Relaxed structures: ZrTi2NiSi4

In ZrTi2NiSi4, one Zr atom in 4 was replaced by V, Hf or W. All runs used one cell of 32 atoms, in which the atoms and the lattice relaxed.

V substituting for Zr in ZrTi2NiSi4 (Pm), 1 in 4, relaxed in r2SCAN:
32
Lattice="-4.529 0 5.8815 5.487 0 6.6412 5.008 7.4412 0.3799" pbc="T T T"
Ti 3.622 3.732 2.291
Ti 3.622 7.43 2.291
Si 1.243 3.803 2.885
Si 6.144 7.406 3.041
Si -0.208 1.887 3.215
Si 4.608 5.581 3.739
Zr 2.264 1.787 4.486
V 2.198 5.581 4.593
Zr 7.23 5.581 4.91
Ti -0.331 0.067 5.092
Ti -0.326 3.741 5.116
Ti 4.677 3.653 5.472
Si 2.053 3.742 6.347
Si 2.053 7.42 6.347
Si -1.483 1.873 6.537
Si 3.519 5.581 6.776
Si 3.525 1.847 6.917
Ni 0.796 1.958 6.993
Si 6.976 3.725 6.962
Si 6.976 7.437 6.962
Ni 0.999 5.581 7.256
Ni 5.713 5.581 7.317
Si 8.631 5.581 7.309
Ni 5.804 1.763 7.372
Ti 4.196 3.749 8.491
Ti 4.196 7.413 8.491
Si 1.615 3.756 8.922
Si 0.271 1.833 9.476
Si 6.73 7.358 9.526
Si 5.263 5.581 9.944
Zr 2.743 1.934 10.747
Ti 5.161 7.421 11.757

V substituting for Zr in ZrTi2NiSi4 (Pm), 1 in 4, relaxed in PBEsol:
32
Lattice="-4.3759 0 5.6361 5.5898 0 6.5863 4.9829 7.5504 0.4751" pbc="T T T"
Ti 3.766 3.802 2.297
Ti 3.766 7.524 2.297
Si 1.386 3.879 2.867
Si -0.066 1.899 3.104
Si 6.267 7.471 3.143
Si 4.705 5.663 3.76
Zr 2.374 1.825 4.388
V 2.309 5.663 4.502
Zr 7.304 5.663 4.937
Ti -0.266 0.082 4.959
Ti -0.282 3.738 4.973
Ti 4.717 3.694 5.435
Si 2.063 3.798 6.195
Si 2.063 7.527 6.195
Si 2.041 0 6.429
Si -1.438 1.867 6.431
Si 3.564 5.663 6.732
Ni 0.884 1.946 6.782
Si 3.545 1.909 6.906
Si 7.024 3.775 6.904
Ni 1.001 5.663 6.923
Ni 5.867 1.829 7.257
Ni 5.798 5.663 7.256
Si 8.635 5.663 7.313
Ti 4.449 3.82 8.391
Ti 4.449 7.506 8.391
Si 1.891 3.854 8.779
Si 0.541 1.876 9.215
Si 6.975 7.446 9.453
Si 5.496 5.663 9.839
Zr 2.981 1.95 10.499
Ti 0.325 0.037 11.084

V substituting for Zr in ZrTi2NiSi4 (Pm), 1 in 4, relaxed in r2SCAN+rVV10:
32
Lattice="-4.504 0 5.84 5.4938 0 6.6229 4.9989 7.4428 0.3915" pbc="T T T"
Ti 3.635 3.732 2.289
Ti 3.635 7.432 2.289
Si 1.26 3.807 2.877
Si 6.152 7.399 3.043
Si -0.188 1.886 3.195
Si 4.612 5.582 3.735
Zr 2.276 1.788 4.466
V 2.206 5.582 4.573
Zr 7.23 5.582 4.907
Ti -0.319 0.069 5.067
Ti -0.319 3.737 5.09
Ti 4.68 3.652 5.458
Si 2.054 3.745 6.318
Si 2.054 7.42 6.318
Si -1.475 1.869 6.51
Si 3.524 5.582 6.758
Si 3.524 1.852 6.902
Si 6.975 3.725 6.945
Si 6.975 7.44 6.945
Ni 0.81 1.955 6.956
Ni 0.987 5.582 7.198
Ni 5.809 1.767 7.348
Ni 5.718 5.582 7.302
Si 8.615 5.582 7.298
Ti 4.224 3.751 8.463
Ti 4.224 7.413 8.463
Si 1.648 3.766 8.883
Si 0.307 1.836 9.426
Si 6.754 7.357 9.5
Si 5.286 5.582 9.911
Zr 2.771 1.934 10.698
Ti 5.175 7.427 11.713

Hf substituting for Zr in ZrTi2NiSi4 (Pm), 1 in 4, relaxed in r2SCAN:
32
Lattice="-4.7319 0 6.0242 5.4378 0 6.5721 5.0849 7.3748 0.274" pbc="T T T"
Ti 3.545 3.69 2.216
Si 1.023 3.697 2.638
Si 6.1 7.37 2.898
Si -0.391 1.845 3.313
Si 4.678 5.531 3.591
Zr 2.164 1.845 4.479
Hf 2.162 5.531 4.486
Zr 7.244 5.531 4.754
Ti -0.411 3.692 5.157
Ti 4.664 3.689 5.426
Ti 4.664 7.373 5.426
Si 1.993 0.003 6.474
Si 1.999 3.693 6.465
Si 1.999 7.369 6.465
Si -1.482 1.844 6.572
Si 7.078 3.684 6.748
Si 3.603 1.843 6.846
Si 3.601 5.531 6.845
Si 8.673 5.531 7.119
Ni 0.778 1.853 7.229
Ni 0.761 5.531 7.218
Ni 5.863 1.835 7.503
Ni 5.858 5.531 7.499
Ti 3.908 3.69 8.51
Ti 3.908 7.372 8.51
Ti 8.983 7.372 8.788
Si 1.368 3.693 8.922
Si 6.461 7.366 9.21
Si -0.038 1.842 9.611
Si 5.047 5.531 9.892
Zr 2.517 1.843 10.777
Ti 5.026 7.37 11.729

Hf substituting for Zr in ZrTi2NiSi4 (Pm), 1 in 4, relaxed in PBEsol:
32
Lattice="-4.6833 0 5.9345 5.4535 0 6.5305 5.0684 7.3636 0.298" pbc="T T T"
Ti 3.572 3.685 2.219
Ti 3.572 7.36 2.219
Si 1.061 3.69 2.624
Si 6.123 7.36 2.911
Si -0.366 1.843 3.284
Si 4.691 5.523 3.586
Zr 2.178 1.841 4.436
Hf 2.177 5.523 4.44
Zr 7.242 5.523 4.735
Ti -0.392 0 5.103
Ti -0.385 3.684 5.107
Ti 4.676 3.682 5.401
Si 2.005 0.003 6.4
Si 2.011 3.686 6.391
Si 2.011 7.359 6.391
Si -1.467 1.841 6.502
Si 7.073 3.679 6.698
Si 3.602 1.84 6.8
Si 3.601 5.523 6.797
Ni 0.792 1.849 7.134
Ni 0.783 5.523 7.126
Si 8.661 5.523 7.096
Ni 5.86 1.833 7.432
Ni 5.856 5.523 7.431
Ti 3.964 3.685 8.448
Ti 3.964 7.361 8.448
Si 1.44 3.685 8.846
Si 6.514 7.355 9.154
Si 0.019 1.839 9.517
Si 5.087 5.523 9.822
Zr 2.563 1.841 10.668
Ti 5.069 7.361 11.637

Hf substituting for Zr in ZrTi2NiSi4 (Pm), 1 in 4, relaxed in r2SCAN+rVV10:
32
Lattice="-4.7118 0 5.9989 5.4347 0 6.5603 5.0732 7.3659 0.2807" pbc="T T T"
Ti 3.547 3.686 2.216
Si 1.031 3.692 2.633
Si 6.097 7.361 2.9
Si -0.383 1.843 3.302
Si 4.675 5.524 3.588
Zr 2.166 1.842 4.468
Hf 2.164 5.524 4.475
Zr 7.235 5.524 4.75
Ti -0.405 3.687 5.141
Ti 4.659 3.684 5.417
Ti 4.659 7.365 5.417
Si 2.001 3.689 6.447
Si 2.001 7.36 6.447
Si 1.995 0.003 6.457
Si -1.476 1.842 6.554
Si 7.068 3.68 6.738
Si 3.597 1.841 6.834
Si 3.595 5.524 6.832
Si 8.658 5.524 7.114
Ni 0.782 1.851 7.202
Ni 0.769 5.524 7.192
Ni 5.856 1.832 7.483
Ni 5.85 5.524 7.48
Ti 3.917 3.686 8.491
Ti 3.917 7.363 8.491
Ti 8.981 7.363 8.776
Si 1.385 3.688 8.899
Si 6.466 7.357 9.193
Si -0.021 1.84 9.582
Si 5.052 5.524 9.87
Zr 2.528 1.841 10.748
Ti 5.03 7.362 11.701

W substituting for Zr in ZrTi2NiSi4 (Pm), 1 in 4, relaxed in r2SCAN:
32
Lattice="-4.5441 0 5.9068 5.4806 0 6.6475 5.0124 7.42 0.3703" pbc="T T T"
Ti 3.607 3.72 2.298
Ti 3.607 7.41 2.298
Si 1.22 3.785 2.85
Si 6.145 7.389 3.044
Si -0.224 1.879 3.232
Si 4.636 5.565 3.71
Zr 2.255 1.819 4.503
W 2.209 5.565 4.602
Zr 7.228 5.565 4.911
Ti -0.332 0.052 5.102
Ti -0.325 3.733 5.129
Ti 4.681 3.658 5.472
Si 2.052 3.736 6.419
Si 2.052 7.394 6.419
Si -1.467 1.868 6.547
Si 1.974 0.015 6.57
Si 3.568 5.565 6.835
Si 3.546 1.842 6.917
Si 6.987 3.695 6.941
Ni 0.787 1.949 7.02
Ni 0.87 5.565 7.178
Si 8.579 5.565 7.298
Ni 5.799 1.761 7.39
Ni 5.77 5.565 7.355
Ti 4.162 3.736 8.512
Ti 4.162 7.394 8.512
Si 1.601 3.741 8.951
Si 0.245 1.831 9.509
Si 6.7 7.345 9.498
Si 5.236 5.565 9.956
Zr 2.723 1.891 10.781
Ti 5.155 7.397 11.777

W substituting for Zr in ZrTi2NiSi4 (Pm), 1 in 4, relaxed in PBEsol:
32
Lattice="-4.4546 0 5.7679 5.5244 0 6.6079 4.9895 7.4586 0.42" pbc="T T T"
Ti 3.676 3.745 2.299
Ti 3.676 7.443 2.299
Si 1.293 3.816 2.831
Si 6.203 7.418 3.103
Si -0.157 1.885 3.175
Si 4.68 5.594 3.713
Zr 2.303 1.837 4.447
W 2.256 5.594 4.544
Zr 7.249 5.594 4.912
Ti -0.295 0.057 5.028
Ti -0.297 3.731 5.045
Ti 4.695 3.672 5.448
Si 2.053 3.754 6.328
Si 2.053 7.434 6.328
Si 2.009 0.014 6.467
Si -1.438 1.864 6.471
Si 3.58 5.594 6.801
Ni 0.836 1.935 6.902
Si 3.552 1.865 6.891
Si 6.999 3.716 6.887
Ni 0.889 5.594 7.009
Ni 5.825 1.794 7.322
Ni 5.803 5.594 7.312
Si 8.567 5.594 7.293
Ti 4.283 3.761 8.442
Ti 4.283 7.427 8.442
Si 1.749 3.769 8.871
Si 0.378 1.844 9.363
Si 6.818 7.372 9.439
Si 5.34 5.594 9.878
Zr 2.838 1.892 10.635
Ti 5.227 7.457 11.653

W substituting for Zr in ZrTi2NiSi4 (Pm), 1 in 4, relaxed in r2SCAN+rVV10:
32
Lattice="-4.5233 0 5.8727 5.4822 0 6.6296 5.0028 7.4206 0.3785" pbc="T T T"
Ti 3.614 3.721 2.295
Ti 3.614 7.41 2.295
Si 1.23 3.784 2.841
Si 6.146 7.389 3.044
Si -0.213 1.879 3.217
Si 4.636 5.565 3.706
Zr 2.26 1.818 4.486
W 2.211 5.565 4.583
Zr 7.223 5.565 4.901
Ti -0.325 0.055 5.081
Ti -0.319 3.732 5.106
Ti 4.678 3.656 5.46
Si 2.053 3.735 6.391
Si 2.053 7.396 6.391
Si 1.978 0.012 6.544
Si -1.461 1.868 6.522
Si 3.562 5.565 6.817
Si 3.542 1.843 6.901
Si 6.981 3.698 6.923
Ni 0.797 1.946 6.99
Ni 0.884 5.565 7.151
Ni 5.764 5.565 7.334
Si 8.571 5.565 7.286
Ni 5.8 1.764 7.368
Ti 4.179 3.737 8.483
Ti 4.179 7.394 8.483
Si 1.623 3.742 8.917
Si 0.267 1.831 9.468
Si 6.712 7.346 9.47
Si 5.251 5.565 9.922
Zr 2.739 1.892 10.737
Ti 5.163 7.399 11.736
